Relaxed structures from a DFT study of β-Ga2O3 (C2/m) with Al on 8.33% of the Ga sites (3.2×10²¹ cm⁻³); periodic array of neutral dopants, site beside 6 O, at the undoped r2SCAN lattice

They can include metastable forms, forms that only their symmetry keeps from distorting, and reference structures, such as a clean host or a free molecule. Many lattices were held, and may come from another functional.

A doped cell (1 Al, 11 Ga and 18 O atoms), relaxed in r2SCAN on the undoped crystal's lattice:
30
Lattice="-1.3886 0 5.6408 6.1282 4.5596 0.0024 -6.1282 4.5596 -0.0024" pbc="T T T"
O 2.083 3.04 0.386
O -4.09 4.564 0.36
O 2.039 6.075 0.363
Al -2.198 7.599 1.018
Ga -2.204 1.506 1.055
Ga -2.204 4.574 1.055
O -0.293 1.525 1.371
O -0.293 4.555 1.371
O -0.344 7.599 1.359
Ga 0.717 3.04 1.661
Ga -5.449 4.549 1.656
Ga 0.68 6.09 1.658
O -2.563 3.04 2.205
O 3.603 4.495 2.175
O -2.525 6.144 2.173
O 1.16 3.04 3.444
O -4.943 4.564 3.429
O 1.185 6.075 3.431
Ga -2.09 3.04 3.98
Ga 4.03 4.544 3.967
Ga -2.098 6.095 3.964
O -1.101 1.51 4.262
O -1.101 4.569 4.262
O -1.076 7.599 4.272
Ga 0.816 1.521 4.603
Ga 0.816 4.559 4.603
Ga 0.826 7.599 4.596
O -3.424 3.04 5.29
O 2.711 4.507 5.303
O -3.417 6.132 5.301

A doped cell (1 Al, 11 Ga and 18 O atoms), relaxed in r2SCAN on the undoped crystal's lattice:
30
Lattice="-1.3886 0 5.6408 6.1282 4.5596 0.0024 -6.1282 4.5596 -0.0024" pbc="T T T"
O 1.996 3.04 0.402
O -4.09 4.562 0.352
O 2.038 6.077 0.355
Ga -2.189 1.526 1.045
Ga -2.189 4.553 1.045
Ga -2.214 7.599 1.046
O -0.259 1.579 1.389
O -0.259 4.501 1.389
O -0.295 7.599 1.374
Al 0.699 3.04 1.664
Ga -5.431 4.573 1.656
Ga 0.697 6.066 1.659
O -2.569 3.04 2.203
O 3.582 4.567 2.203
O -2.546 6.072 2.201
O 1.128 3.04 3.387
O -4.959 4.563 3.434
O 1.169 6.076 3.436
Ga -2.091 3.04 3.974
Ga 4.038 4.558 3.981
Ga -2.091 6.081 3.978
O -1.101 1.519 4.274
O -1.101 4.561 4.274
O -1.095 7.599 4.267
Ga 0.808 1.529 4.592
Ga 0.808 4.55 4.592
Ga 0.815 7.599 4.596
O -3.424 3.04 5.284
O 2.697 4.551 5.286
O -3.431 6.088 5.283
